Relaxed structures: CdSnAs2

The crystal structure of CdSnAs2 was changed from I-42d to P-4m2 or R-3m. The composition was held, and the atoms and the lattice relaxed within each structure's symmetry.

CdSnAs2 (I-42d), relaxed in PBE+D2 (Quantum ESPRESSO):
{"group": "I-42d", "cell": {"a": 6.087, "c": 11.911}, "sites": [["As", "8d", 0.2481, 0.75, 0.625], ["Cd", "4a", 0, 0, 0], ["Sn", "4b", 0, 0, 0.5]]}

CdSnAs2 (P-4m2), relaxed in revPBE (SIESTA):
{"group": "P-4m2", "cell": {"a": 4.405, "c": 6.315}, "sites": [["As", "2g", 0, 0.5, 0.2468], ["Cd", "1a", 0, 0, 0], ["Sn", "1c", 0.5, 0.5, 0.5]]}

CdSnAs2 (R-3m), relaxed in PBE+D2 (Quantum ESPRESSO):
{"group": "R-3m", "cell": {"a": 3.953, "c": 19.432}, "sites": [["As", "6c", 0, 0, 0.2501], ["Cd", "3b", 0, 0, 0.5], ["Sn", "3a", 0, 0, 0]]}

CdSnAs2 (R-3m), relaxed in revPBE (SIESTA):
{"group": "R-3m", "cell": {"a": 4.094, "c": 20.192}, "sites": [["As", "6c", 0, 0, 0.2503], ["Cd", "3b", 0, 0, 0.5], ["Sn", "3a", 0, 0, 0]]}
